Relaxed structures: Ti2SiGe

Films of Ti2SiGe with (010) faces were cut to different thicknesses. Each has the bulk's composition, and bare surfaces. Indices refer to the conventional cell of the ordered crystal (Amm2). On the hexagonal axes of the simpler crystal in which Si and Ge aren't told apart, (010) is of the type {11-20}. The in-plane lattice was held at the bulk's, and all atoms relaxed.

The (010) surface of Ti2SiGe (P-6m2), 3.5 Å film, relaxed in PBEsol (VASP):
8
Lattice="6.0284 0 0 0 6.4543 0 0 0 14.7428" pbc="T T F"
Ge 2.639 3.227 6.359
Si 0.342 0 6.494
Ti 4.538 1.624 6.805
Ti 4.538 4.831 6.805
Ti 1.524 1.624 7.937
Ti 1.524 4.831 7.937
Si 3.356 0 8.248
Ge 5.653 3.227 8.384

The (010) surface of Ti2SiGe (P-6m2), 5.2 Å film, relaxed in PBEsol (VASP):
12
Lattice="6.0284 0 0 0 6.4543 0 0 0 16.4857" pbc="T T F"
Ge 2.487 3.227 6.278
Ti 4.482 1.748 6.655
Ti 4.482 4.707 6.655
Si 0.254 0 6.965
Si 3.628 0 8.243
Ti 1.712 1.646 8.243
Ge 5.708 3.227 8.243
Ti 1.712 4.808 8.243
Si 0.254 0 9.521
Ti 4.482 1.748 9.831
Ti 4.482 4.707 9.831
Ge 2.487 3.227 10.208

The (010) surface of Ti2SiGe (P-6m2), 7.0 Å film, relaxed in PBEsol (VASP):
16
Lattice="6.0284 0 0 0 6.4543 0 0 0 18.2285" pbc="T T F"
Ge 2.379 3.227 6.488
Ti 4.405 1.783 6.651
Ti 4.405 4.671 6.651
Si 5.936 0 7.741
Ge 5.893 3.227 8.001
Si 3.571 0 8.103
Ti 1.777 1.614 8.487
Ti 1.777 4.84 8.487
Ti 4.791 1.614 9.741
Ti 4.791 4.84 9.741
Si 0.556 0 10.126
Ge 2.879 3.227 10.227
Si 2.922 0 10.487
Ti 1.391 1.783 11.577
Ti 1.391 4.671 11.577
Ge 5.393 3.227 11.741
